Relaxed structures: IrNi3Si4

Biaxial strain was applied to IrNi3Si4 in the (100) plane. Positive strain is tensile. Indices refer to the conventional cell of the ordered crystal (Pm). The atoms and the rest of the lattice relaxed, so that the only stress is the imposed one.

IrNi3Si4 (Pm), -2% biaxial strain in the (100) plane, relaxed in PBE (VASP):
{"group": "Pm", "cell": {"a": 5.369, "b": 3.293, "c": 5.716, "beta": 90.02}, "sites": [["Ir", "1a", 0.5059, 0, 0.6863], ["Ni", "1a", 0.0068, 0, 0.8145], ["Ni", "1b", 0.4961, 0.5, 0.3036], ["Ni", "1b", 0.9906, 0.5, 0.1909], ["Si", "1a", 0.1768, 0, 0.4127], ["Si", "1a", 0.6823, 0, 0.0829], ["Si", "1b", 0.3156, 0.5, 0.9352], ["Si", "1b", 0.826, 0.5, 0.574]]}

IrNi3Si4 (Pm), -1% biaxial strain in the (100) plane, relaxed in PBE (VASP):
{"group": "Pm", "cell": {"a": 5.315, "b": 3.327, "c": 5.775, "beta": 90.0}, "sites": [["Ir", "1a", 0.5054, 0, 0.6878], ["Ni", "1a", 0.0065, 0, 0.8128], ["Ni", "1b", 0.496, 0.5, 0.3033], ["Ni", "1b", 0.991, 0.5, 0.1923], ["Si", "1a", 0.1773, 0, 0.4122], ["Si", "1a", 0.6826, 0, 0.0832], ["Si", "1b", 0.3158, 0.5, 0.9341], ["Si", "1b", 0.8254, 0.5, 0.5743]]}

IrNi3Si4 (Pm), +1% biaxial strain in the (100) plane, relaxed in PBE (VASP):
{"group": "Pm", "cell": {"a": 5.209, "b": 3.394, "c": 5.891, "beta": 90.03}, "sites": [["Ir", "1a", 0.5047, 0, 0.3086], ["Ni", "1a", 0.0058, 0, 0.1911], ["Ni", "1b", 0.4956, 0.5, 0.698], ["Ni", "1b", 0.9919, 0.5, 0.8042], ["Si", "1a", 0.1789, 0, 0.5888], ["Si", "1a", 0.6838, 0, 0.9162], ["Si", "1b", 0.3155, 0.5, 0.0683], ["Si", "1b", 0.8236, 0.5, 0.425]]}

IrNi3Si4 (Pm), +2% biaxial strain in the (100) plane, relaxed in PBE (VASP):
{"group": "Pm", "cell": {"a": 5.169, "b": 3.428, "c": 5.95, "beta": 90.04}, "sites": [["Ir", "1a", 0.5043, 0, 0.307], ["Ni", "1a", 0.0054, 0, 0.1929], ["Ni", "1b", 0.4956, 0.5, 0.6988], ["Ni", "1b", 0.9925, 0.5, 0.8022], ["Si", "1a", 0.18, 0, 0.5891], ["Si", "1a", 0.6848, 0, 0.9161], ["Si", "1b", 0.315, 0.5, 0.0693], ["Si", "1b", 0.8224, 0.5, 0.4246]]}

IrNi3Si4 (Pm), +2% biaxial strain in the (100) plane, other dimensions held, relaxed in PBE (VASP):
{"group": "Pm", "cell": {"a": 5.26, "b": 3.428, "c": 5.95, "beta": 90.02}, "sites": [["Ir", "1a", 0.5035, 0, 0.3073], ["Ni", "1a", 0.0046, 0, 0.1926], ["Ni", "1b", 0.4968, 0.5, 0.6993], ["Ni", "1b", 0.9938, 0.5, 0.8023], ["Si", "1a", 0.1805, 0, 0.5875], ["Si", "1a", 0.6851, 0, 0.917], ["Si", "1b", 0.3152, 0.5, 0.069], ["Si", "1b", 0.8205, 0.5, 0.4249]]}
